Relaxed structures: AuSe

The crystal structure of AuSe was changed from C2/m (form 1) to C2/m (form 2), P63/mmc, rocksalt or wurtzite. The composition was held, and the atoms and the lattice relaxed within each structure's symmetry.

AuSe (C2/m), started as C2/m (form 1), relaxed in PBE+D3(BJ) (GPAW):
{"group": "C2/m", "cell": {"a": 7.699, "b": 3.763, "c": 6.537, "beta": 109.7}, "sites": [["Au", "2a", 0, 0, 0], ["Au", "2d", 0, 0.5, 0.5], ["Se", "4i", 0.175, 0, 0.7435]]}

AuSe (C2/m), started as C2/m (form 2), relaxed in PBE+D3(BJ) (GPAW):
{"group": "C2/m", "cell": {"a": 11.787, "b": 3.794, "c": 8.388, "beta": 100.94}, "sites": [["Au", "4i", 0.036, 0, 0.3033], ["Au", "4i", 0.1494, 0.5, 0.0133], ["Se", "4i", 0.1075, 0.5, 0.7153], ["Se", "4i", 0.1788, 0.5, 0.3124]]}

AuSe (Fm-3m), unstable to distortion according to a learned potential, relaxed in PBE+D3(BJ) (GPAW):
{"group": "Fm-3m", "cell": {"a": 5.435}, "sites": [["Au", "4a", 0, 0, 0], ["Se", "4b", 0, 0, 0.5]]}

AuSe (P63mc), relaxed in PBE+D3(BJ) (GPAW):
{"group": "P6_3mc", "cell": {"a": 4.022, "c": 7.164}, "sites": [["Au", "2b", "1/3", "2/3", 0.0133], ["Se", "2b", "1/3", "2/3", 0.3627]]}
